Relaxed structures: Al2InGa2As5

Biaxial strain was applied to Al2InGa2As5 in the (010) plane. Positive strain is tensile. Indices refer to the conventional cell of the ordered crystal (Cm). The atoms and the rest of the lattice relaxed, so that the only stress is the imposed one.

Al2InGa2As5 (Cm), relaxed in HSE06:
{"group": "Cm", "cell": {"a": 21.192, "b": 4.074, "c": 5.765, "beta": 105.78}, "sites": [["Al", "2a", 0.0025, 0.5, 0.504], ["Al", "2a", 0.197, 0.5, 0.6962], ["As", "2a", 0.0001, 0, 0.2571], ["As", "2a", 0.1001, 0.5, 0.8554], ["As", "2a", 0.1937, 0, 0.4526], ["As", "2a", 0.2999, 0.5, 0.0197], ["As", "2a", 0.4062, 0, 0.6635], ["Ga", "2a", 0.0974, 0, 0.0988], ["Ga", "2a", 0.4032, 0.5, 0.9029], ["In", "2a", 0.2999, 0, 0.2999]]}

Al2InGa2As5 (Cm), -2.4% biaxial strain in the (010) plane, relaxed in HSE06:
{"group": "Cm", "cell": {"a": 20.684, "b": 4.136, "c": 5.627, "beta": 105.78}, "sites": [["Al", "2a", 0.3031, 0, 0.3073], ["Al", "2a", 0.4974, 0, 0.499], ["As", "2a", 0, 0, 0.7393], ["As", "2a", 0.0937, 0.5, 0.3333], ["As", "2a", 0.2001, 0, 0.9782], ["As", "2a", 0.3064, 0.5, 0.544], ["As", "2a", 0.3998, 0, 0.1412], ["Ga", "2a", 0.0966, 0, 0.0999], ["Ga", "2a", 0.4027, 0.5, 0.9042], ["In", "2a", 0.2001, 0.5, 0.7037]]}

Al2InGa2As5 (Cm), -2.4% biaxial strain in the (010) plane, relaxed in PBEsol:
{"group": "Cm", "cell": {"a": 20.621, "b": 4.133, "c": 5.605, "beta": 105.75}, "sites": [["Al", "2a", 0.3031, 0, 0.3077], ["Al", "2a", 0.4973, 0, 0.4994], ["As", "2a", 0, 0, 0.7395], ["As", "2a", 0.0936, 0.5, 0.3323], ["As", "2a", 0.1999, 0, 0.9781], ["As", "2a", 0.3067, 0.5, 0.5444], ["As", "2a", 0.3998, 0, 0.14], ["Ga", "2a", 0.0966, 0, 0.1001], ["Ga", "2a", 0.4029, 0.5, 0.905], ["In", "2a", 0.2001, 0.5, 0.7036]]}

Al2InGa2As5 (Cm), -2.4% biaxial strain in the (010) plane, relaxed in r2SCAN:
{"group": "Cm", "cell": {"a": 20.658, "b": 4.132, "c": 5.616, "beta": 105.76}, "sites": [["Al", "2a", 0.3032, 0, 0.3075], ["Al", "2a", 0.4974, 0, 0.499], ["As", "2a", 0, 0, 0.7394], ["As", "2a", 0.0935, 0.5, 0.3324], ["As", "2a", 0.2, 0, 0.9791], ["As", "2a", 0.3067, 0.5, 0.5442], ["As", "2a", 0.3998, 0, 0.1409], ["Ga", "2a", 0.0966, 0, 0.0996], ["Ga", "2a", 0.4028, 0.5, 0.9043], ["In", "2a", 0.2001, 0.5, 0.7036]]}

Al2InGa2As5 (Cm), -1.2% biaxial strain in the (010) plane, relaxed in HSE06:
{"group": "Cm", "cell": {"a": 20.938, "b": 4.103, "c": 5.696, "beta": 105.78}, "sites": [["Al", "2a", 0.303, 0, 0.3054], ["Al", "2a", 0.4974, 0, 0.4974], ["As", "2a", 0.0937, 0.5, 0.335], ["As", "2a", 0.2001, 0, 0.9793], ["As", "2a", 0.3064, 0.5, 0.5458], ["As", "2a", 0.3999, 0, 0.143], ["As", "2a", 0.5, 0.5, 0.7413], ["Ga", "2a", 0.0967, 0, 0.0984], ["Ga", "2a", 0.4026, 0.5, 0.9026], ["In", "2a", 0.2001, 0.5, 0.7017]]}

Al2InGa2As5 (Cm), -1.2% biaxial strain in the (010) plane, relaxed in PBEsol:
{"group": "Cm", "cell": {"a": 20.874, "b": 4.097, "c": 5.674, "beta": 105.75}, "sites": [["Al", "2a", 0.0027, 0.5, 0.5023], ["Al", "2a", 0.197, 0.5, 0.6944], ["As", "2a", 0.1002, 0.5, 0.8581], ["As", "2a", 0.1933, 0, 0.4536], ["As", "2a", 0.3002, 0.5, 0.0207], ["As", "2a", 0.4063, 0, 0.6658], ["As", "2a", 0.5, 0.5, 0.2584], ["Ga", "2a", 0.0972, 0, 0.0968], ["Ga", "2a", 0.4034, 0.5, 0.9015], ["In", "2a", 0.2999, 0, 0.2985]]}

Al2InGa2As5 (Cm), -1.2% biaxial strain in the (010) plane, relaxed in r2SCAN:
{"group": "Cm", "cell": {"a": 20.912, "b": 4.099, "c": 5.685, "beta": 105.76}, "sites": [["Al", "2a", 0.0026, 0.5, 0.5026], ["Al", "2a", 0.1969, 0.5, 0.6944], ["As", "2a", 0, 0, 0.2587], ["As", "2a", 0.1001, 0.5, 0.8573], ["As", "2a", 0.1933, 0, 0.4539], ["As", "2a", 0.3, 0.5, 0.0197], ["As", "2a", 0.4064, 0, 0.6658], ["Ga", "2a", 0.0973, 0, 0.0973], ["Ga", "2a", 0.4034, 0.5, 0.9019], ["In", "2a", 0.2999, 0, 0.2985]]}

Al2InGa2As5 (Cm), +1.2% biaxial strain in the (010) plane, relaxed in HSE06:
{"group": "Cm", "cell": {"a": 21.446, "b": 4.047, "c": 5.835, "beta": 105.78}, "sites": [["Al", "2a", 0.3029, 0, 0.3025], ["Al", "2a", 0.4976, 0, 0.4949], ["As", "2a", 0.0939, 0.5, 0.3379], ["As", "2a", 0.2001, 0, 0.9812], ["As", "2a", 0.3062, 0.5, 0.5487], ["As", "2a", 0.4, 0, 0.1459], ["As", "2a", 0.4999, 0.5, 0.7443], ["Ga", "2a", 0.0969, 0, 0.0961], ["Ga", "2a", 0.4025, 0.5, 0.8999], ["In", "2a", 0.2001, 0.5, 0.6987]]}

Al2InGa2As5 (Cm), +1.2% biaxial strain in the (010) plane, relaxed in PBEsol:
{"group": "Cm", "cell": {"a": 21.381, "b": 4.037, "c": 5.811, "beta": 105.75}, "sites": [["Al", "2a", 0.0025, 0.5, 0.505], ["Al", "2a", 0.1971, 0.5, 0.6976], ["As", "2a", 0.0001, 0, 0.2551], ["As", "2a", 0.1, 0.5, 0.855], ["As", "2a", 0.1935, 0, 0.4505], ["As", "2a", 0.3002, 0.5, 0.0187], ["As", "2a", 0.4061, 0, 0.6628], ["Ga", "2a", 0.0973, 0, 0.0997], ["Ga", "2a", 0.4032, 0.5, 0.904], ["In", "2a", 0.2999, 0, 0.3017]]}

Al2InGa2As5 (Cm), +1.2% biaxial strain in the (010) plane, relaxed in r2SCAN:
{"group": "Cm", "cell": {"a": 21.42, "b": 4.043, "c": 5.823, "beta": 105.76}, "sites": [["Al", "2a", 0.3029, 0, 0.3027], ["Al", "2a", 0.4975, 0, 0.4949], ["As", "2a", 0.0937, 0.5, 0.337], ["As", "2a", 0.2, 0, 0.9822], ["As", "2a", 0.3065, 0.5, 0.5489], ["As", "2a", 0.4, 0, 0.1455], ["As", "2a", 0.4999, 0.5, 0.7443], ["Ga", "2a", 0.0968, 0, 0.0959], ["Ga", "2a", 0.4026, 0.5, 0.9001], ["In", "2a", 0.2001, 0.5, 0.6986]]}

Al2InGa2As5 (Cm), +2.4% biaxial strain in the (010) plane, relaxed in HSE06:
{"group": "Cm", "cell": {"a": 21.701, "b": 4.024, "c": 5.904, "beta": 105.78}, "sites": [["Al", "2a", 0.3028, 0, 0.3014], ["Al", "2a", 0.4976, 0, 0.4939], ["As", "2a", 0.094, 0.5, 0.339], ["As", "2a", 0.2001, 0, 0.9819], ["As", "2a", 0.3061, 0.5, 0.5497], ["As", "2a", 0.4, 0, 0.147], ["As", "2a", 0.4999, 0.5, 0.7453], ["Ga", "2a", 0.0969, 0, 0.0953], ["Ga", "2a", 0.4024, 0.5, 0.8989], ["In", "2a", 0.2001, 0.5, 0.6977]]}

Al2InGa2As5 (Cm), +2.4% biaxial strain in the (010) plane, relaxed in PBEsol:
{"group": "Cm", "cell": {"a": 21.635, "b": 4.012, "c": 5.88, "beta": 105.75}, "sites": [["Al", "2a", 0.0025, 0.5, 0.506], ["Al", "2a", 0.1972, 0.5, 0.6988], ["As", "2a", 0.0001, 0, 0.2539], ["As", "2a", 0.1, 0.5, 0.8538], ["As", "2a", 0.1936, 0, 0.4494], ["As", "2a", 0.3002, 0.5, 0.0179], ["As", "2a", 0.406, 0, 0.6616], ["Ga", "2a", 0.0974, 0, 0.1009], ["Ga", "2a", 0.4031, 0.5, 0.9049], ["In", "2a", 0.2999, 0, 0.3028]]}

Al2InGa2As5 (Cm), +2.4% biaxial strain in the (010) plane, relaxed in r2SCAN:
{"group": "Cm", "cell": {"a": 21.674, "b": 4.02, "c": 5.892, "beta": 105.76}, "sites": [["Al", "2a", 0.0024, 0.5, 0.5061], ["Al", "2a", 0.1971, 0.5, 0.6983], ["As", "2a", 0.0001, 0, 0.2547], ["As", "2a", 0.1, 0.5, 0.8534], ["As", "2a", 0.1936, 0, 0.4501], ["As", "2a", 0.3, 0.5, 0.0171], ["As", "2a", 0.4062, 0, 0.6619], ["Ga", "2a", 0.0975, 0, 0.101], ["Ga", "2a", 0.4032, 0.5, 0.9049], ["In", "2a", 0.2999, 0, 0.3025]]}

Al2InGa2As5 (Cm), +2.4% biaxial strain in the (010) plane, other dimensions held, relaxed in HSE06:
{"group": "Cm", "cell": {"a": 21.701, "b": 4.074, "c": 5.904, "beta": 105.78}, "sites": [["Al", "2a", 0.0023, 0.5, 0.5055], ["Al", "2a", 0.1971, 0.5, 0.6977], ["As", "2a", 0.0001, 0, 0.2555], ["As", "2a", 0.1, 0.5, 0.8537], ["As", "2a", 0.1939, 0, 0.4513], ["As", "2a", 0.2999, 0.5, 0.019], ["As", "2a", 0.406, 0, 0.6617], ["Ga", "2a", 0.0976, 0, 0.1007], ["Ga", "2a", 0.4031, 0.5, 0.904], ["In", "2a", 0.2999, 0, 0.3009]]}

Al2InGa2As5 (Cm), +2.4% biaxial strain in the (010) plane, other dimensions held, relaxed in PBEsol:
{"group": "Cm", "cell": {"a": 21.635, "b": 4.065, "c": 5.88, "beta": 105.75}, "sites": [["Al", "2a", 0.3029, 0, 0.3022], ["Al", "2a", 0.4976, 0, 0.4947], ["As", "2a", 0.094, 0.5, 0.3377], ["As", "2a", 0.1998, 0, 0.9811], ["As", "2a", 0.3063, 0.5, 0.5495], ["As", "2a", 0.4, 0, 0.1455], ["As", "2a", 0.4999, 0.5, 0.7451], ["Ga", "2a", 0.0968, 0, 0.0959], ["Ga", "2a", 0.4025, 0.5, 0.8996], ["In", "2a", 0.2001, 0.5, 0.6987]]}

Al2InGa2As5 (Cm), +2.4% biaxial strain in the (010) plane, other dimensions held, relaxed in r2SCAN:
{"group": "Cm", "cell": {"a": 21.674, "b": 4.07, "c": 5.892, "beta": 105.76}, "sites": [["Al", "2a", 0.3029, 0, 0.3025], ["Al", "2a", 0.4976, 0, 0.4945], ["As", "2a", 0.0938, 0.5, 0.3375], ["As", "2a", 0.2, 0, 0.982], ["As", "2a", 0.3064, 0.5, 0.5489], ["As", "2a", 0.4, 0, 0.1459], ["As", "2a", 0.4999, 0.5, 0.7444], ["Ga", "2a", 0.0968, 0, 0.0958], ["Ga", "2a", 0.4025, 0.5, 0.8994], ["In", "2a", 0.2001, 0.5, 0.6989]]}
